Relaxed structures: Ge6SiC

Films of Ge6SiC with (11-20) faces were cut to different thicknesses. Each has the bulk's composition, and bare surfaces. The in-plane lattice was held at the bulk's, and all atoms relaxed.

Ge6SiC (R3m), relaxed in r2SCAN:
{"group": "R3m", "cell": {"a": 3.821, "c": 37.406}, "sites": [["C", "3a", 0, 0, 0.0592], ["Ge", "3a", 0, 0, 0.2539], ["Ge", "3a", 0, 0, 0.319], ["Ge", "3a", 0, 0, 0.4977], ["Ge", "3a", 0, 0, 0.5629], ["Ge", "3a", 0, 0, 0.7416], ["Ge", "3a", 0, 0, 0.8071], ["Si", "3a", 0, 0, 0.0087]]}

Ge6SiC (R3m), relaxed in PBEsol:
{"group": "R3m", "cell": {"a": 3.812, "c": 37.45}, "sites": [["C", "3a", 0, 0, 0.0594], ["Ge", "3a", 0, 0, 0.2542], ["Ge", "3a", 0, 0, 0.3191], ["Ge", "3a", 0, 0, 0.4977], ["Ge", "3a", 0, 0, 0.5627], ["Ge", "3a", 0, 0, 0.7411], ["Ge", "3a", 0, 0, 0.8067], ["Si", "3a", 0, 0, 0.009]]}

The (11-20) surface of Ge6SiC (R3m), 3.8 Å film, relaxed in r2SCAN:
16
Lattice="12.6622 -0.008 0 -1.1491 6.5182 0 0 0 14.9059" pbc="T T F"
Ge 8.558 0.102 6.019
Ge 4.931 2.157 6.095
Ge 11.033 4.78 6.174
Ge 6.331 0.335 7.066
Ge 8.79 4.937 7.244
Ge 2.777 2.02 7.318
Si 0.343 0.054 7.447
C 1.559 3.511 7.36
C 2.134 0.252 7.546
Si -0.232 3.313 7.459
Ge 2.203 5.279 7.588
Ge 9.364 1.678 7.662
Ge 5.757 3.595 7.84
Ge 11.608 1.521 8.731
Ge 4.356 5.416 8.811
Ge 7.984 3.361 8.886

The (11-20) surface of Ge6SiC (R3m), 3.8 Å film, relaxed in PBEsol:
16
Lattice="12.6758 -0.0001 0 -1.1462 6.5019 0 0 0 14.9059" pbc="T T F"
Ge 8.541 0.05 6.021
Ge 4.934 2.146 6.054
Ge 11.036 4.758 6.168
Ge 6.346 0.377 7.123
Ge 2.793 2.033 7.317
Ge 8.817 4.948 7.311
Si 0.347 0.053 7.438
C 1.568 3.515 7.367
C 2.141 0.264 7.539
Si -0.226 3.303 7.468
Ge 9.39 1.698 7.595
Ge 2.22 5.284 7.589
Ge 5.773 3.628 7.783
Ge 11.609 1.507 8.738
Ge 7.968 3.301 8.885
Ge 4.361 5.397 8.852

The (11-20) surface of Ge6SiC (R3m), 5.7 Å film, relaxed in r2SCAN:
24
Lattice="12.6622 -0.008 0 -1.1491 6.5182 0 0 0 16.8118" pbc="T T F"
Ge 8.715 0.529 5.98
Ge 4.93 2.172 6.005
Ge 11.256 5.445 6.101
Ge 6.343 0.23 6.663
Ge 8.862 5.095 6.852
Ge 2.65 1.761 7.016
Si -0.357 3.529 7.109
C 1.466 3.36 7.631
C 2.204 0.306 8.406
Ge 9.141 1.106 8.406
Ge 11.519 1.643 8.406
Ge 5.445 2.803 8.406
Ge 7.993 3.392 8.406
Ge 2.216 5.106 8.406
Ge 4.614 5.162 8.406
Si -0.764 6.218 8.406
C 1.466 3.36 9.181
Si -0.357 3.529 9.702
Ge 2.65 1.761 9.796
Ge 8.862 5.095 9.96
Ge 6.343 0.23 10.149
Ge 11.256 5.445 10.711
Ge 8.715 0.529 10.832
Ge 4.93 2.172 10.807

The (11-20) surface of Ge6SiC (R3m), 5.7 Å film, relaxed in PBEsol:
24
Lattice="12.6758 -0.0001 0 -1.1462 6.5019 0 0 0 16.8118" pbc="T T F"
Ge 8.72 0.563 5.983
Ge 4.919 2.157 5.99
Ge 11.25 5.491 6.089
Ge 6.353 0.247 6.722
Ge 8.875 5.12 6.912
Ge 2.651 1.757 7.02
Si -0.362 3.57 7.124
C 1.46 3.346 7.64
C 2.22 0.295 8.406
Ge 9.175 1.071 8.406
Ge 11.558 1.628 8.406
Ge 5.443 2.693 8.406
Ge 7.987 3.35 8.406
Ge 2.243 5.1 8.406
Ge 4.654 5.085 8.406
Si -0.732 6.167 8.406
C 1.46 3.346 9.172
Si -0.362 3.57 9.688
Ge 2.651 1.757 9.792
Ge 8.875 5.12 9.9
Ge 6.353 0.247 10.09
Ge 11.25 5.491 10.723
Ge 8.72 0.563 10.828
Ge 4.919 2.157 10.822

The (11-20) surface of Ge6SiC (R3m), 7.6 Å film, relaxed in r2SCAN:
32
Lattice="12.6622 -0.008 0 -1.1491 6.5182 0 0 0 18.7177" pbc="T T F"
Ge 8.658 0.545 5.901
Ge 4.794 2.143 5.953
Ge 11.334 5.467 6.096
Ge 6.272 0.292 6.681
Ge 8.904 5.172 6.693
Si -0.24 3.482 6.974
Ge 2.651 1.779 7.229
C 1.527 3.397 7.248
Ge 5.65 3.09 8.157
Ge 9.235 1.336 8.272
Ge 8.081 3.516 8.302
Si -0.846 6.392 8.339
C 2.155 0.282 8.44
Ge 11.63 1.834 8.437
Ge 4.489 5.248 8.431
Ge 2.056 4.85 8.453
Ge 2.63 1.591 10.265
Ge 5.063 1.989 10.287
C 1.581 3.541 10.278
Ge 11.055 5.093 10.28
Ge 8.655 0.257 10.416
Si -0.272 3.133 10.378
Ge 8.661 4.596 10.445
Ge 5.076 6.349 10.561
C 2.102 0.138 11.469
Ge 2.076 5.038 11.489
Si 0.334 0.223 11.744
Ge 9.478 1.913 12.024
Ge 5.697 3.552 12.037
Ge 11.909 2.208 12.622
Ge 8.083 3.804 12.817
Ge 4.219 5.402 12.764

The (11-20) surface of Ge6SiC (R3m), 7.6 Å film, relaxed in PBEsol:
32
Lattice="12.6758 -0.0001 0 -1.1462 6.5019 0 0 0 18.7177" pbc="T T F"
Ge 8.641 0.559 5.877
Ge 4.775 2.13 5.909
Ge 11.352 5.516 6.096
Ge 6.273 0.32 6.71
Ge 8.92 5.219 6.734
Si -0.255 3.513 6.995
Ge 2.656 1.768 7.219
C 1.516 3.377 7.27
Ge 5.656 3.042 8.122
Ge 9.246 1.287 8.264
Ge 8.101 3.493 8.291
Ge 11.646 1.837 8.444
Ge 4.508 5.221 8.446
Si -0.813 6.38 8.352
C 2.186 0.281 8.469
Ge 2.065 4.822 8.49
Ge 2.638 1.571 10.228
C 1.613 3.532 10.249
Ge 5.081 1.97 10.272
Ge 11.073 5.088 10.274
Ge 8.674 0.242 10.427
Si -0.24 3.129 10.366
Ge 8.673 4.538 10.453
Ge 5.083 6.293 10.595
C 2.089 0.126 11.448
Ge 2.082 5.019 11.499
Si 0.318 0.262 11.723
Ge 9.493 1.968 11.984
Ge 5.7 3.571 12.007
Ge 11.925 2.265 12.622
Ge 8.068 3.81 12.84
Ge 4.202 5.381 12.808

The (11-20) surface of Ge6SiC (R3m), 9.5 Å film, relaxed in r2SCAN:
40
Lattice="12.6622 -0.008 0 -1.1491 6.5182 0 0 0 20.6235" pbc="T T F"
Ge 8.645 0.602 5.871
Ge 4.767 2.144 5.952
Ge 11.386 5.54 6.133
Ge 6.253 0.285 6.629
Ge 8.92 5.25 6.657
Si -0.173 3.529 6.94
Ge 2.654 1.775 7.278
C 1.57 3.402 7.283
Ge 9.275 1.395 8.217
Ge 5.616 3.082 8.187
Ge 8.081 3.543 8.205
Ge 4.434 5.221 8.321
Ge 11.661 1.888 8.388
Si -0.838 6.427 8.383
C 2.16 0.302 8.616
Ge 2.041 4.787 8.626
Ge 8.645 0.301 10.312
Ge 2.562 1.469 10.312
Ge 5.009 1.977 10.312
Si -0.287 3.228 10.312
C 1.572 3.67 10.312
Ge 8.681 4.701 10.312
Ge 11.088 5.21 10.312
Ge 5.121 6.425 10.312
C 2.16 0.302 12.008
Ge 2.041 4.787 11.998
Ge 11.661 1.888 12.235
Si -0.838 6.427 12.241
Ge 4.434 5.221 12.302
Ge 9.275 1.395 12.407
Ge 5.616 3.082 12.437
Ge 8.081 3.543 12.419
Ge 2.654 1.775 13.345
C 1.57 3.402 13.341
Si -0.173 3.529 13.684
Ge 6.253 0.285 13.994
Ge 8.92 5.25 13.967
Ge 11.386 5.54 14.49
Ge 4.767 2.144 14.672
Ge 8.645 0.602 14.752

The (11-20) surface of Ge6SiC (R3m), 9.5 Å film, relaxed in PBEsol:
40
Lattice="12.6758 -0.0001 0 -1.1462 6.5019 0 0 0 20.6235" pbc="T T F"
Ge 8.632 0.633 5.864
Ge 4.744 2.149 5.936
Ge 11.398 5.579 6.119
Ge 6.253 0.32 6.651
Ge 8.932 5.294 6.689
Si -0.189 3.559 6.957
Ge 2.655 1.754 7.285
C 1.557 3.378 7.303
Ge 9.3 1.37 8.211
Ge 5.633 3.042 8.171
Ge 8.106 3.531 8.19
Ge 4.447 5.193 8.308
Ge 11.691 1.888 8.398
Si -0.813 6.399 8.384
C 2.18 0.285 8.632
Ge 2.046 4.771 8.639
Ge 8.647 0.296 10.312
Ge 2.562 1.477 10.312
Ge 5.012 1.969 10.312
Si -0.265 3.223 10.312
C 1.597 3.636 10.312
Ge 8.689 4.674 10.312
Ge 11.099 5.203 10.312
Ge 5.119 6.391 10.312
C 2.18 0.285 11.992
Ge 2.046 4.771 11.985
Ge 11.691 1.888 12.225
Si -0.813 6.399 12.24
Ge 4.447 5.193 12.315
Ge 9.3 1.37 12.413
Ge 8.106 3.531 12.434
Ge 5.633 3.042 12.453
Ge 2.655 1.754 13.339
C 1.557 3.378 13.32
Si -0.189 3.559 13.667
Ge 8.932 5.294 13.934
Ge 6.253 0.32 13.972
Ge 11.398 5.579 14.504
Ge 4.744 2.149 14.688
Ge 8.632 0.633 14.759
